Relaxed structures: InAl5N3P3

In InAl5N3P3, one N atom in 12 (site 1 of 3) was replaced by C, O or Si. All runs used one cell of 48 atoms, in which the atoms and the lattice relaxed.

InAl5N3P3 (P3m1), relaxed in PBEsol (our DFT code):
{"group": "P3m1", "cell": {"a": 3.537, "c": 17.195}, "sites": [["Al", "1a", 0, 0, 0.1911], ["Al", "1a", 0, 0, 0.5183], ["Al", "1a", 0, 0, 0.7735], ["Al", "1c", "2/3", "1/3", 0.3863], ["Al", "1c", "2/3", "1/3", 0.6457], ["In", "1c", "2/3", "1/3", 0.9893], ["N", "1a", 0, 0, 0.627], ["N", "1c", "2/3", "1/3", 0.4968], ["N", "1c", "2/3", "1/3", 0.7543], ["P", "1a", 0, 0, 0.3289], ["P", "1a", 0, 0, 0.9139], ["P", "1c", "2/3", "1/3", 0.1348]]}

InAl5N3P3 (P3m1), relaxed in TM (VASP):
{"group": "P3m1", "cell": {"a": 3.516, "c": 17.25}, "sites": [["Al", "1b", "1/3", "2/3", 0.354], ["Al", "1b", "1/3", "2/3", 0.6139], ["Al", "1c", "2/3", "1/3", 0.2257], ["Al", "1c", "2/3", "1/3", 0.4822], ["Al", "1c", "2/3", "1/3", 0.8081], ["In", "1b", "1/3", "2/3", 0.0097], ["N", "1b", "1/3", "2/3", 0.2456], ["N", "1b", "1/3", "2/3", 0.5041], ["N", "1c", "2/3", "1/3", 0.3738], ["P", "1b", "1/3", "2/3", 0.8647], ["P", "1c", "2/3", "1/3", 0.0866], ["P", "1c", "2/3", "1/3", 0.6716]]}

InAl5N3P3 (P3m1), relaxed in HSE06 (our DFT code):
{"group": "P3m1", "cell": {"a": 3.535, "c": 17.266}, "sites": [["Al", "1b", "1/3", "2/3", 0.3528], ["Al", "1b", "1/3", "2/3", 0.6151], ["Al", "1c", "2/3", "1/3", 0.2235], ["Al", "1c", "2/3", "1/3", 0.4818], ["Al", "1c", "2/3", "1/3", 0.8093], ["In", "1b", "1/3", "2/3", 0.0105], ["N", "1b", "1/3", "2/3", 0.2452], ["N", "1b", "1/3", "2/3", 0.5056], ["N", "1c", "2/3", "1/3", 0.3743], ["P", "1b", "1/3", "2/3", 0.865], ["P", "1c", "2/3", "1/3", 0.0848], ["P", "1c", "2/3", "1/3", 0.6721]]}

C substituting for N (site 1 of 3) in InAl5N3P3 (P3m1), 1 in 12, relaxed in PBEsol (our DFT code):
{"group": "P3m1", "cell": {"a": 7.03, "c": 17.419}, "sites": [["Al", "1a", 0, 0, 0.1918], ["Al", "1a", 0, 0, 0.5234], ["Al", "1a", 0, 0, 0.7597], ["Al", "1b", "1/3", "2/3", 0.384], ["Al", "1b", "1/3", "2/3", 0.6482], ["Al", "3d", 0.3334, 0.1667, 0.3838], ["Al", "3d", 0.3379, 0.1689, 0.6488], ["Al", "3d", 0.5006, 0.0012, 0.1911], ["Al", "3d", 0.501, 0.002, 0.5184], ["Al", "3d", 0.5023, 0.0047, 0.7768], ["C", "1a", 0, 0, 0.6346], ["In", "1b", "1/3", "2/3", 0.9934], ["In", "3d", 0.3257, 0.1628, 0.9911], ["N", "1b", "1/3", "2/3", 0.493], ["N", "1b", "1/3", "2/3", 0.7561], ["N", "3d", 0.3365, 0.1682, 0.4922], ["N", "3d", 0.3452, 0.1726, 0.7572], ["N", "3d", 0.5004, 0.0009, 0.6257], ["P", "1a", 0, 0, 0.3263], ["P", "1a", 0, 0, 0.9084], ["P", "1b", "1/3", "2/3", 0.1356], ["P", "3d", 0.0001, 0.5001, 0.326], ["P", "3d", 0.0004, 0.5002, 0.9165], ["P", "3d", 0.3324, 0.1662, 0.1342]]}

C substituting for N (site 1 of 3) in InAl5N3P3 (P3m1), 1 in 12, relaxed in r2SCAN (our DFT code):
{"group": "P3m1", "cell": {"a": 7.051, "c": 17.422}, "sites": [["Al", "1a", 0, 0, 0.1915], ["Al", "1a", 0, 0, 0.5237], ["Al", "1a", 0, 0, 0.76], ["Al", "1b", "1/3", "2/3", 0.383], ["Al", "1b", "1/3", "2/3", 0.6489], ["Al", "3d", 0.3333, 0.1667, 0.3829], ["Al", "3d", 0.3383, 0.1691, 0.6495], ["Al", "3d", 0.5006, 0.0012, 0.1909], ["Al", "3d", 0.5011, 0.0022, 0.5184], ["Al", "3d", 0.5028, 0.0055, 0.7782], ["C", "1a", 0, 0, 0.6346], ["In", "1b", "1/3", "2/3", 0.9934], ["In", "3d", 0.326, 0.163, 0.9909], ["N", "1b", "1/3", "2/3", 0.4915], ["N", "1b", "1/3", "2/3", 0.7562], ["N", "3d", 0.3366, 0.1683, 0.491], ["N", "3d", 0.3465, 0.1732, 0.7572], ["N", "3d", 0.5005, 0.0011, 0.625], ["P", "1a", 0, 0, 0.3261], ["P", "1a", 0, 0, 0.9093], ["P", "1b", "1/3", "2/3", 0.1363], ["P", "3d", 0.0004, 0.5002, 0.9173], ["P", "3d", 0.3325, 0.1663, 0.1348], ["P", "3d", 0.5, 0, 0.3258]]}

C substituting for N (site 1 of 3) in InAl5N3P3 (P3m1), 1 in 12, relaxed in HSE06 (our DFT code):
{"group": "P3m1", "cell": {"a": 7.038, "c": 17.414}, "sites": [["Al", "1a", 0, 0, 0.1916], ["Al", "1a", 0, 0, 0.5237], ["Al", "1a", 0, 0, 0.7598], ["Al", "1b", "1/3", "2/3", 0.3834], ["Al", "1b", "1/3", "2/3", 0.6488], ["Al", "3d", 0.3334, 0.1667, 0.3833], ["Al", "3d", 0.3382, 0.1691, 0.6494], ["Al", "3d", 0.5006, 0.0013, 0.191], ["Al", "3d", 0.5011, 0.0022, 0.5185], ["Al", "3d", 0.5026, 0.0053, 0.7778], ["C", "1a", 0, 0, 0.6344], ["In", "1b", "1/3", "2/3", 0.9933], ["In", "3d", 0.3263, 0.1631, 0.9908], ["N", "1b", "1/3", "2/3", 0.4918], ["N", "1b", "1/3", "2/3", 0.7561], ["N", "3d", 0.3366, 0.1683, 0.4912], ["N", "3d", 0.3459, 0.173, 0.7571], ["N", "3d", 0.5005, 0.001, 0.625], ["P", "1a", 0, 0, 0.3262], ["P", "1a", 0, 0, 0.9094], ["P", "1b", "1/3", "2/3", 0.1362], ["P", "3d", 0, 0.5, 0.3259], ["P", "3d", 0.0005, 0.5003, 0.9171], ["P", "3d", 0.3325, 0.1662, 0.1346]]}

O substituting for N (site 1 of 3) in InAl5N3P3 (P3m1), 1 in 12, relaxed in PBEsol (our DFT code) (doubtful: the cells may differ in a second way, such as a distortion that only some of them made, so their differences needn't come from the stated change):
48
Lattice="7.2857 -0.0327 -0.0069 -3.6712 6.2919 0.007 -0.0165 0.0098 16.5174" pbc="T T T"
P 1.792 5.225 2.242
P -0.013 2.094 2.304
P 3.645 2.069 2.294
P -1.833 5.231 2.302
Al 1.811 1.042 3.181
Al 5.459 1.007 3.189
Al -0.006 4.191 3.196
Al 3.604 4.179 3.151
P 3.581 4.192 5.546
P 5.457 1.037 5.607
P 1.785 1.056 5.597
P -0.033 4.178 5.615
Al 3.626 2.103 6.46
Al -1.873 5.23 6.467
Al 1.788 5.227 6.511
Al -0.018 2.096 6.572
N 3.593 2.123 8.349
N -1.908 5.25 8.357
N 1.773 5.236 8.414
Al 1.842 1.024 8.516
Al 5.401 1.022 8.534
N 0.073 2.045 8.48
Al -0.048 4.234 8.54
Al 3.628 4.165 8.59
O 2.171 0.834 10.266
N 5.385 1.093 10.395
N -0.117 4.214 10.4
N 3.61 4.173 10.44
Al 3.654 2.049 10.547
Al -0.302 2.261 10.514
Al 1.798 5.22 10.508
Al -1.81 5.234 10.553
N 0.082 2.044 12.296
N 3.563 2.062 12.393
N 1.755 5.246 12.359
N -1.871 5.306 12.399
Al 5.408 0.972 12.579
Al 0.002 4.246 12.586
Al 3.607 4.178 12.551
Al 1.802 1.047 12.734
P 5.437 1.065 15.018
P -0.07 4.184 15.026
P 3.586 4.188 15.017
P 1.787 1.055 15.133
In 1.764 5.24 16.219
In -0.042 2.112 16.299
In 3.637 2.11 16.276
In -1.877 5.218 16.285

Si substituting for N (site 1 of 3) in InAl5N3P3 (P3m1), 1 in 12, relaxed in PBEsol (our DFT code):
{"group": "P3m1", "cell": {"a": 7.103, "c": 17.658}, "sites": [["Al", "1a", 0, 0, 0.1955], ["Al", "1a", 0, 0, 0.4971], ["Al", "1a", 0, 0, 0.7693], ["Al", "1b", "1/3", "2/3", 0.3847], ["Al", "1b", "1/3", "2/3", 0.6504], ["Al", "3d", 0.3488, 0.1744, 0.3765], ["Al", "3d", 0.3702, 0.1851, 0.6558], ["Al", "3d", 0.5001, 0.0002, 0.188], ["Al", "3d", 0.5035, 0.007, 0.7853], ["Al", "3d", 0.5057, 0.0113, 0.5172], ["In", "1b", "1/3", "2/3", 0.9955], ["In", "3d", 0.3247, 0.1624, 0.9935], ["N", "1b", "1/3", "2/3", 0.4924], ["N", "1b", "1/3", "2/3", 0.7583], ["N", "3d", 0.3513, 0.1756, 0.4824], ["N", "3d", 0.3565, 0.1783, 0.7641], ["N", "3d", 0.5055, 0.011, 0.6248], ["P", "1a", 0, 0, 0.3301], ["P", "1a", 0, 0, 0.9122], ["P", "1b", "1/3", "2/3", 0.1343], ["P", "3d", 0.0006, 0.5003, 0.9218], ["P", "3d", 0.0096, 0.5048, 0.3199], ["P", "3d", 0.3281, 0.164, 0.1351], ["Si", "1a", 0, 0, 0.627]]}

Si substituting for N (site 1 of 3) in InAl5N3P3 (P3m1), 1 in 12, relaxed in r2SCAN (our DFT code):
{"group": "P3m1", "cell": {"a": 7.127, "c": 17.654}, "sites": [["Al", "1a", 0, 0, 0.1939], ["Al", "1a", 0, 0, 0.4986], ["Al", "1a", 0, 0, 0.7696], ["Al", "1b", "1/3", "2/3", 0.3835], ["Al", "1b", "1/3", "2/3", 0.6511], ["Al", "3d", 0, 0.5, 0.1883], ["Al", "3d", 0.3463, 0.1731, 0.3761], ["Al", "3d", 0.3705, 0.1853, 0.6559], ["Al", "3d", 0.5047, 0.0094, 0.7861], ["Al", "3d", 0.5057, 0.0115, 0.517], ["In", "1b", "1/3", "2/3", 0.9958], ["In", "3d", 0.3256, 0.1628, 0.9933], ["N", "1b", "1/3", "2/3", 0.4909], ["N", "1b", "1/3", "2/3", 0.7582], ["N", "3d", 0.3506, 0.1753, 0.4816], ["N", "3d", 0.3594, 0.1797, 0.7638], ["N", "3d", 0.5064, 0.0129, 0.6241], ["P", "1a", 0, 0, 0.3285], ["P", "1a", 0, 0, 0.9129], ["P", "1b", "1/3", "2/3", 0.1353], ["P", "3d", 0.0013, 0.5006, 0.9223], ["P", "3d", 0.0077, 0.5039, 0.3204], ["P", "3d", 0.3296, 0.1648, 0.1356], ["Si", "1a", 0, 0, 0.6281]]}

Si substituting for N (site 1 of 3) in InAl5N3P3 (P3m1), 1 in 12, relaxed in TM (VASP):
{"group": "P3m1", "cell": {"a": 7.07, "c": 17.666}, "sites": [["Al", "1a", 0, 0, 0.1966], ["Al", "1a", 0, 0, 0.4964], ["Al", "1a", 0, 0, 0.7679], ["Al", "1b", "1/3", "2/3", 0.3848], ["Al", "1b", "1/3", "2/3", 0.6505], ["Al", "3d", 0.0003, 0.5001, 0.1885], ["Al", "3d", 0.3494, 0.1747, 0.3767], ["Al", "3d", 0.3703, 0.1852, 0.6558], ["Al", "3d", 0.5032, 0.0064, 0.7854], ["Al", "3d", 0.5055, 0.0109, 0.5171], ["In", "1b", "1/3", "2/3", 0.9955], ["In", "3d", 0.3232, 0.1616, 0.9944], ["N", "1b", "1/3", "2/3", 0.4921], ["N", "1b", "1/3", "2/3", 0.7583], ["N", "3d", 0.3517, 0.1758, 0.4822], ["N", "3d", 0.3561, 0.1781, 0.7638], ["N", "3d", 0.5051, 0.0103, 0.6245], ["P", "1a", 0, 0, 0.3305], ["P", "1a", 0, 0, 0.9109], ["P", "1b", "1/3", "2/3", 0.1344], ["P", "3d", 0.0095, 0.5048, 0.3198], ["P", "3d", 0.3279, 0.1639, 0.1359], ["P", "3d", 0.5004, 0.0007, 0.9212], ["Si", "1a", 0, 0, 0.626]]}

Si substituting for N (site 1 of 3) in InAl5N3P3 (P3m1), 1 in 12, relaxed in HSE06 (our DFT code):
{"group": "P3m1", "cell": {"a": 7.112, "c": 17.648}, "sites": [["Al", "1a", 0, 0, 0.1941], ["Al", "1a", 0, 0, 0.4987], ["Al", "1a", 0, 0, 0.7697], ["Al", "1b", "1/3", "2/3", 0.3841], ["Al", "1b", "1/3", "2/3", 0.6511], ["Al", "3d", 0.3465, 0.1732, 0.3765], ["Al", "3d", 0.3705, 0.1853, 0.6558], ["Al", "3d", 0.5, 0, 0.1884], ["Al", "3d", 0.5044, 0.0089, 0.7855], ["Al", "3d", 0.5056, 0.0112, 0.5172], ["In", "1b", "1/3", "2/3", 0.9956], ["In", "3d", 0.3261, 0.163, 0.9932], ["N", "1b", "1/3", "2/3", 0.4912], ["N", "1b", "1/3", "2/3", 0.7581], ["N", "3d", 0.3499, 0.175, 0.4818], ["N", "3d", 0.3582, 0.1791, 0.7637], ["N", "3d", 0.5061, 0.0123, 0.6243], ["P", "1a", 0, 0, 0.3286], ["P", "1a", 0, 0, 0.9131], ["P", "1b", "1/3", "2/3", 0.135], ["P", "3d", 0.0014, 0.5007, 0.922], ["P", "3d", 0.0081, 0.504, 0.3205], ["P", "3d", 0.3294, 0.1647, 0.1354], ["Si", "1a", 0, 0, 0.6279]]}
